Relaxed structures: AuCoS2

In AuCoS2, every Au atom was replaced by In or Hg. Each began in the structure of AuCoS2, and the atoms and the lattice relaxed within its symmetry.

AuCoS2 (R-3m), relaxed in PBEsol (VASP):
{"group": "R-3m", "cell": {"a": 3.314, "c": 20.506}, "sites": [["Au", "3b", 0, 0, 0.5], ["Co", "3a", 0, 0, 0], ["S", "6c", 0, 0, 0.3876]]}

AuCoS2 (R-3m), relaxed in LDA (Quantum ESPRESSO):
{"group": "R-3m", "cell": {"a": 3.278, "c": 20.419}, "sites": [["Au", "3b", 0, 0, 0.5], ["Co", "3a", 0, 0, 0], ["S", "6c", 0, 0, 0.3876]]}

AuCoS2 (R-3m), relaxed in mBEEF (VASP):
{"group": "R-3m", "cell": {"a": 3.368, "c": 20.495}, "sites": [["Au", "3b", 0, 0, 0.5], ["Co", "3a", 0, 0, 0], ["S", "6c", 0, 0, 0.3882]]}

InCoS2 (R-3m), relaxed in r2SCAN (VASP):
{"group": "R-3m", "cell": {"a": 3.337, "c": 23.007}, "sites": [["Co", "3a", 0, 0, 0], ["In", "3b", 0, 0, 0.5], ["S", "6c", 0, 0, 0.383]]}

InCoS2 (R-3m), relaxed in mBEEF (VASP):
{"group": "R-3m", "cell": {"a": 3.338, "c": 23.042}, "sites": [["Co", "3a", 0, 0, 0], ["In", "3b", 0, 0, 0.5], ["S", "6c", 0, 0, 0.3824]]}

InCoS2 (R-3m), relaxed in LDA (SIESTA):
{"group": "R-3m", "cell": {"a": 3.284, "c": 22.912}, "sites": [["Co", "3a", 0, 0, 0], ["In", "3b", 0, 0, 0.5], ["S", "6c", 0, 0, 0.382]]}

HgCoS2 (R-3m), unstable to distortion according to a learned potential, relaxed in LDA (Quantum ESPRESSO):
{"group": "R-3m", "cell": {"a": 3.308, "c": 21.638}, "sites": [["Co", "3a", 0, 0, 0], ["Hg", "3b", 0, 0, 0.5], ["S", "6c", 0, 0, 0.3838]]}

HgCoS2 (R-3m), unstable to distortion according to a learned potential, relaxed in mBEEF (VASP):
{"group": "R-3m", "cell": {"a": 3.373, "c": 22.639}, "sites": [["Co", "3a", 0, 0, 0], ["Hg", "3b", 0, 0, 0.5], ["S", "6c", 0, 0, 0.3821]]}

InCoS2 (R-3m), held on the lattice of AuCoS2, relaxed in PBEsol (VASP):
{"group": "R-3m", "cell": {"a": 3.314, "c": 20.506}, "sites": [["Co", "3a", 0, 0, 0], ["In", "3b", 0, 0, 0.5], ["S", "6c", 0, 0, 0.3831]]}

InCoS2 (R-3m), held on the lattice of AuCoS2, relaxed in r2SCAN (VASP):
{"group": "R-3m", "cell": {"a": 3.357, "c": 20.688}, "sites": [["Co", "3a", 0, 0, 0], ["In", "3b", 0, 0, 0.5], ["S", "6c", 0, 0, 0.3836]]}

InCoS2 (R-3m), held on the lattice of AuCoS2, relaxed in mBEEF (VASP):
{"group": "R-3m", "cell": {"a": 3.368, "c": 20.495}, "sites": [["Co", "3a", 0, 0, 0], ["In", "3b", 0, 0, 0.5], ["S", "6c", 0, 0, 0.383]]}

InCoS2 (R-3m), held on the lattice of AuCoS2, relaxed in LDA (SIESTA):
{"group": "R-3m", "cell": {"a": 3.25, "c": 20.708}, "sites": [["Co", "3a", 0, 0, 0], ["In", "3b", 0, 0, 0.5], ["S", "6c", 0, 0, 0.3839]]}
